Relaxed structures: In3AlPAs3

In In3AlPAs3, every In atom was replaced by Ga or Sb. Each began in the structure of In3AlPAs3, and the atoms and the lattice relaxed within its symmetry.

In3AlPAs3 (Pm), relaxed in PBEsol (VASP):
{"group": "Pm", "cell": {"a": 5.926, "b": 4.194, "c": 8.381, "beta": 90.09}, "sites": [["Al", "1a", 0.0059, 0, 0.2568], ["As", "1a", 0.2389, 0, 0.0123], ["As", "1b", 0.7405, 0.5, 0.7464], ["As", "1b", 0.7796, 0.5, 0.2545], ["In", "1a", 0.0031, 0, 0.7434], ["In", "1b", 0.4878, 0.5, 0.4904], ["In", "1b", 0.504, 0.5, 0.009], ["P", "1a", 0.2402, 0, 0.4872]]}

Ga3AlPAs3 (Pm), relaxed in PBEsol (VASP):
{"group": "Pm", "cell": {"a": 5.607, "b": 3.967, "c": 7.938, "beta": 90.03}, "sites": [["Al", "1a", 0.004, 0, 0.2571], ["As", "1a", 0.2495, 0, 0.9996], ["As", "1b", 0.749, 0.5, 0.2541], ["As", "1b", 0.7508, 0.5, 0.7461], ["Ga", "1a", 0.005, 0, 0.7428], ["Ga", "1b", 0.4872, 0.5, 0.5007], ["Ga", "1b", 0.5041, 0.5, 0.9993], ["P", "1a", 0.2504, 0, 0.5005]]}

Sb3AlPAs3 (Pm), relaxed in PBE (CP2K):
{"group": "Pm", "cell": {"a": 4.397, "b": 4.033, "c": 11.437, "beta": 95.15}, "sites": [["Al", "1a", 0.0522, 0, 0.2608], ["As", "1a", 0.1575, 0, 0.0156], ["As", "1b", 0.6462, 0.5, 0.7435], ["As", "1b", 0.713, 0.5, 0.2442], ["P", "1a", 0.2007, 0, 0.4709], ["Sb", "1a", 0.0673, 0, 0.7617], ["Sb", "1b", 0.574, 0.5, 0.0097], ["Sb", "1b", 0.5891, 0.5, 0.4937]]}

Sb3AlPAs3 (Pm), held on the lattice of In3AlPAs3, relaxed in PBEsol (VASP):
{"group": "Pm", "cell": {"a": 5.916, "b": 4.197, "c": 8.388, "beta": 90.09}, "sites": [["Al", "1a", 0.0647, 0, 0.291], ["As", "1a", 0.2794, 0, 0.0328], ["As", "1b", 0.6528, 0.5, 0.6808], ["As", "1b", 0.8522, 0.5, 0.2655], ["P", "1a", 0.2321, 0, 0.5492], ["Sb", "1a", 0.9195, 0, 0.7734], ["Sb", "1b", 0.425, 0.5, 0.4013], ["Sb", "1b", 0.5743, 0.5, 0.0061]]}
